Relaxed structures: Y3GeC

In Y3GeC, a fraction x of the Ge atoms was replaced by Pb. Every composition used one cell of 10 atoms with 2 of these sites, and the atoms and the lattice relaxed.

Y3GeC (Pm-3m), relaxed in WC (GPAW):
{"group": "Pm-3m", "cell": {"a": 4.763}, "sites": [["C", "1b", 0.5, 0.5, 0.5], ["Ge", "1a", 0, 0, 0], ["Y", "3c", 0, 0.5, 0.5]]}

Y3GeC (Pm-3m), relaxed in mBEEF (VASP):
{"group": "Pm-3m", "cell": {"a": 4.807}, "sites": [["C", "1b", 0.5, 0.5, 0.5], ["Ge", "1a", 0, 0, 0], ["Y", "3c", 0, 0.5, 0.5]]}

Y6PbGeC2 (Fm-3m), relaxed in PBEsol (VASP):
{"group": "Fm-3m", "cell": {"a": 9.62}, "sites": [["C", "8c", 0.25, 0.25, 0.25], ["Ge", "4b", 0, 0, 0.5], ["Pb", "4a", 0, 0, 0], ["Y", "24d", 0, 0.25, 0.25]]}

Y6PbGeC2 (Fm-3m), relaxed in WC (GPAW):
{"group": "Fm-3m", "cell": {"a": 9.622}, "sites": [["C", "8c", 0.25, 0.25, 0.25], ["Ge", "4b", 0, 0, 0.5], ["Pb", "4a", 0, 0, 0], ["Y", "24d", 0, 0.25, 0.25]]}

Y6PbGeC2 (Fm-3m), relaxed in mBEEF (VASP):
{"group": "Fm-3m", "cell": {"a": 9.725}, "sites": [["C", "8c", 0.25, 0.25, 0.25], ["Ge", "4b", 0, 0, 0.5], ["Pb", "4a", 0, 0, 0], ["Y", "24d", 0, 0.25, 0.25]]}

Y3PbC (Pm-3m), relaxed in r2SCAN (VASP):
{"group": "Pm-3m", "cell": {"a": 4.908}, "sites": [["C", "1b", 0.5, 0.5, 0.5], ["Pb", "1a", 0, 0, 0], ["Y", "3c", 0, 0.5, 0.5]]}

Y3PbC (Pm-3m), relaxed in WC (GPAW):
{"group": "Pm-3m", "cell": {"a": 4.856}, "sites": [["C", "1b", 0.5, 0.5, 0.5], ["Pb", "1a", 0, 0, 0], ["Y", "3c", 0, 0.5, 0.5]]}

Y3PbC (Pm-3m), relaxed in N12 (VASP):
{"group": "Pm-3m", "cell": {"a": 4.854}, "sites": [["C", "1b", 0.5, 0.5, 0.5], ["Pb", "1a", 0, 0, 0], ["Y", "3c", 0, 0.5, 0.5]]}
